Crystal record: HfZrTiTe4Se2 (Cm)

HfZrTiTe4Se2 was built from HfZrTiS6 (Cm; itself made from HfS2 by substitution) by replacing S by Te, then replacing 33.3% of the Te by Se in an ordered pattern.

The geometry is from r2SCAN+D3(BJ) (VASP, 450 eV cutoff) under symmetry constraints. Single-point runs followed with optPBE-vdW (VASP). Values from rev-vdW-DF2 (VASP) follow a separate relaxation.

Computing times, on virtual CPUs of a shared Intel Xeon server
Method | k-points | One run
r2SCAN+D3(BJ) (VASP) | 9×9×4 | not given
r2SCAN+D3(BJ) (GPAW) | 9×9×4 | 13 min on 8 CPUs
rev-vdW-DF2 (VASP) | 9×9×4 | not given
optPBE-vdW (VASP) | 9×9×4 | not given
HSE06+D3(BJ) (VASP) | 5×5×2 | not given
One run is the wall time to compute the 9-atom cell from scratch, at fixed geometry with those k-points, plus any analysis of its bands, orbitals and charges, which differs between methods.

optPBE-vdW is a nonlocal van der Waals functional whose exchange was fitted to molecular dimers. The density of states is a broadened average over interpolated bands, and can be 20% or more from the value at the Fermi level itself.

data_HfZrTiTe4Se2
_symmetry_space_group_name_H-M 'Cm'
_symmetry_Int_Tables_number 8
_cell_length_a 14.492
_cell_length_b 3.834
_cell_length_c 9.59
_cell_angle_alpha 90
_cell_angle_beta 109.02
_cell_angle_gamma 90
loop_
_atom_site_label
_atom_site_fract_x
_atom_site_fract_y
_atom_site_fract_z
Se1 0.3019 0 0.3863
Te1 0.0095 0 0.2972
Te2 0.9763 0 0.6853
Te3 0.6912 0 0.6507
Te4 0.6545 0 0.0328
Se2 0.3673 0 0.9489
Ti1 0.3331 0 0.666
Zr1 0.6682 0 0.3405
Hf1 0.9981 0 0.9923

Method | Formation energy (eV/atom) | Volume per atom (Å³) | Density of states within 0.4 eV of E_F (states/eV per atom)
r2SCAN+D3(BJ) | −1.122 | 27.99 | 0.27
rev-vdW-DF2 | −0.961 | 27.31 | 0.36
optPBE-vdW | n/a | n/a | 0.34

It has no band gap in r2SCAN+D3(BJ), and the states at the Fermi level are mainly Ti d and Te p.